Relaxed structures: KHAs2O6

Biaxial strain was applied to KHAs2O6 in the (100) plane. Positive strain is tensile. The atoms and the rest of the lattice relaxed, so that the only stress is the imposed one.

KHAs2O6 (P21/c), relaxed in PBE (VASP):
{"group": "P2_1/c", "cell": {"a": 6.227, "b": 9.824, "c": 9.356, "beta": 95.46}, "sites": [["As", "4e", 0.1144, 0.598, 0.5835], ["As", "4e", 0.1575, 0.6102, 0.2465], ["H", "4e", 0.4514, 0.5451, 0.7129], ["K", "4e", 0.3946, 0.1916, 0.5155], ["O", "4e", 0.013, 0.7311, 0.1366], ["O", "4e", 0.0394, 0.5172, 0.7583], ["O", "4e", 0.163, 0.0715, 0.0046], ["O", "4e", 0.2039, 0.6868, 0.4149], ["O", "4e", 0.3807, 0.629, 0.6676], ["O", "4e", 0.3835, 0.5543, 0.1808]]}

KHAs2O6 (P21/c), +1.2% biaxial strain in the (100) plane, relaxed in PBE (VASP):
{"group": "P2_1/c", "cell": {"a": 6.15, "b": 9.942, "c": 9.469, "beta": 95.42}, "sites": [["As", "4e", 0.1153, 0.596, 0.5842], ["As", "4e", 0.1545, 0.6152, 0.2502], ["H", "4e", 0.4562, 0.5435, 0.7101], ["K", "4e", 0.3931, 0.1903, 0.5149], ["O", "4e", 0.0108, 0.7368, 0.1426], ["O", "4e", 0.0471, 0.5097, 0.7559], ["O", "4e", 0.1664, 0.0691, 0.0001], ["O", "4e", 0.1988, 0.6893, 0.4178], ["O", "4e", 0.3828, 0.5589, 0.1852], ["O", "4e", 0.3856, 0.6269, 0.6656]]}

KHAs2O6 (P21/c), +2.4% biaxial strain in the (100) plane, relaxed in PBE (VASP):
{"group": "P2_1/c", "cell": {"a": 6.093, "b": 10.06, "c": 9.581, "beta": 95.58}, "sites": [["As", "4e", 0.1158, 0.5939, 0.5854], ["As", "4e", 0.1516, 0.6204, 0.2546], ["H", "4e", 0.4606, 0.5412, 0.7079], ["K", "4e", 0.3926, 0.1906, 0.5113], ["O", "4e", 0.0088, 0.7427, 0.1491], ["O", "4e", 0.0535, 0.5024, 0.7533], ["O", "4e", 0.1692, 0.0667, 0.9965], ["O", "4e", 0.1938, 0.6915, 0.4219], ["O", "4e", 0.3821, 0.5646, 0.1907], ["O", "4e", 0.3892, 0.6242, 0.6651]]}

KHAs2O6 (P21/c), +3.6% biaxial strain in the (100) plane, relaxed in PBE (VASP):
{"group": "P2_1/c", "cell": {"a": 6.081, "b": 10.178, "c": 9.693, "beta": 96.35}, "sites": [["As", "4e", 0.1161, 0.5903, 0.5889], ["As", "4e", 0.1482, 0.6287, 0.2629], ["H", "4e", 0.4655, 0.5353, 0.7065], ["K", "4e", 0.3944, 0.196, 0.4978], ["O", "4e", 0.0069, 0.7476, 0.6601], ["O", "4e", 0.06, 0.0085, 0.2508], ["O", "4e", 0.1709, 0.0635, 0.9925], ["O", "4e", 0.186, 0.6953, 0.4308], ["O", "4e", 0.3811, 0.5761, 0.2022], ["O", "4e", 0.3914, 0.619, 0.6686]]}

KHAs2O6 (P21/c), +3.6% biaxial strain in the (100) plane, other dimensions held, relaxed in PBE (VASP):
{"group": "P2_1/c", "cell": {"a": 6.229, "b": 10.178, "c": 9.693, "beta": 95.67}, "sites": [["As", "4e", 0.1146, 0.5892, 0.5891], ["As", "4e", 0.1502, 0.6291, 0.2636], ["H", "4e", 0.4565, 0.5318, 0.7047], ["K", "4e", 0.3945, 0.2005, 0.4912], ["O", "4e", 0.0117, 0.747, 0.662], ["O", "4e", 0.0544, 0.0096, 0.2501], ["O", "4e", 0.1654, 0.065, 0.9919], ["O", "4e", 0.1877, 0.6942, 0.4319], ["O", "4e", 0.3788, 0.5772, 0.2026], ["O", "4e", 0.3842, 0.615, 0.6677]]}
